Relaxed structures: Sn3PS4F3

One point defect at a time was put into Sn3PS4F3: S vacancy (site 2 of 2); Sn-on-S antisite (site 2 of 2); H interstitial. The perfect cell has 33 atoms. Its lattice was held, and the atoms relaxed.

Sn3PS4F3 (R3), relaxed in PBEsol:
{"group": "R3", "cell": {"a": 12.468, "c": 5.541}, "sites": [["F", "9b", 0.0483, 0.2715, 0.5756], ["P", "3a", 0, 0, 0.2454], ["S", "3a", 0, 0, 0.6264], ["S", "9b", 0.1746, 0.1323, 0.1483], ["Sn", "9b", 0.2037, 0.7959, 0.3361]]}

A neutral S vacancy (site 2 of 2) in Sn3PS4F3 (R3), 33-atom cell, relaxed in PBEsol:
32
Lattice="6.2342 3.5993 -3.6942 -6.2342 3.5993 -3.6942 0 7.1986 9.2354" pbc="T T T"
P 0.119 7.268 -6.25
F -1.867 5.129 -4.613
S 0.208 7.254 -4.07
Sn -0.044 4.53 -3.774
S -4.51 4.991 -2.878
F -1.514 3.008 -2.832
S -0.674 5.299 -1.141
S 1.887 7.585 -1.088
S -1.367 8.627 -1.037
P -0.02 7.151 -0.575
F 5.183 6.485 -0.473
F -2.868 3.032 -0.374
Sn -3.572 4.959 0.037
Sn -0.057 11.481 0.112
Sn 4.022 4.881 0.177
S -0.057 7.222 1.535
F 2.953 6.446 1.587
F -1.985 4.912 1.724
F -1.072 10.294 1.743
Sn 2.397 8.433 1.835
Sn 0.025 4.45 1.961
Sn -2.46 8.742 2.001
S 0.9 12.534 2.583
F 4.189 8.31 3.34
F -3.255 10.26 3.398
S 1.232 8.547 4.406
S 0.401 5.244 4.542
S -2.044 7.602 4.554
P -0.09 7.161 5.055
S -0.053 7.162 7.153
Sn -2.629 8.654 7.195
Sn 2.298 8.637 7.446

A neutral Sn-on-S antisite (site 2 of 2) in Sn3PS4F3 (R3), 33-atom cell, relaxed in PBEsol:
33
Lattice="6.2342 3.5993 -3.6942 -6.2342 3.5993 -3.6942 0 7.1986 9.2354" pbc="T T T"
P -0.197 7.391 -6.081
S -0.111 7.314 -3.946
F -1.946 4.657 -3.785
Sn 0.134 4.586 -3.606
F 3.148 6.563 -3.44
Sn 3.595 4.287 -3.224
S -4.431 4.073 -2.808
F -0.588 3.024 -2.157
S 0.68 5.49 -1.101
S 1.31 8.848 -1.054
S -1.905 7.703 -1
F 4.949 6.502 -0.863
P 0.027 7.346 -0.516
Sn 3.659 5.011 -0.043
Sn -3.824 4.933 0.143
Sn -0.003 11.67 0.247
F 3.155 6.854 1.157
F -1.189 10.116 1.321
F -1.985 5.178 1.484
S 0.127 7.289 1.59
Sn -2.406 8.466 1.802
Sn -0.046 4.496 1.892
Sn 2.509 8.705 1.859
S -0.872 12.667 2.643
F 4.364 8.339 3.063
F -3.129 10.054 3.373
Sn -3.7 12.005 3.889
S -1.681 7.355 4.295
S 0.758 5.113 4.508
S 1.601 8.439 4.516
P 0.215 7.031 4.975
Sn -2.188 8.829 6.805
S -0.032 7.221 7.076

A neutral H interstitial in Sn3PS4F3 (R3), 33-atom cell, spin-polarized, relaxed in PBEsol:
34
Lattice="6.2342 3.5993 -3.6942 -6.2342 3.5993 -3.6942 0 7.1986 9.2354" pbc="T T T"
P 0.277 6.89 -5.554
F -1.875 4.856 -4.03
F 3.242 6.306 -3.783
S 0.187 7.145 -3.483
Sn 0.029 4.236 -3.364
S 4.643 3.708 -2.582
S -4.551 4.692 -2.435
F -1.367 2.804 -2.295
Sn 2.595 1.691 -1.646
S 1.469 9.722 -1.435
H 0.009 7.573 -1.191
F 5.446 6.383 -1.037
Sn -0.415 11.301 -0.716
F 2.591 6.835 -0.584
S -2.753 7.571 -0.565
S -0.801 4.93 -0.497
P -0.834 6.957 -0.212
Sn 4.018 5.198 -0.08
Sn -3.6 4.757 0.044
Sn 2.771 8.68 0.526
F -1.613 10.164 0.717
F 4.542 6.823 1.478
S -0.019 7.501 1.581
Sn -2.665 8.796 2.008
Sn 0.174 4.734 2.175
F -1.824 5.228 2.726
F -2.831 10.777 3.077
S 0.825 12.195 3.218
Sn 3.864 11.902 3.948
S 0.909 5.713 4.661
S 1.388 8.993 4.806
S -1.776 7.728 4.888
P 0.165 7.505 5.437
S 0.245 7.263 7.497
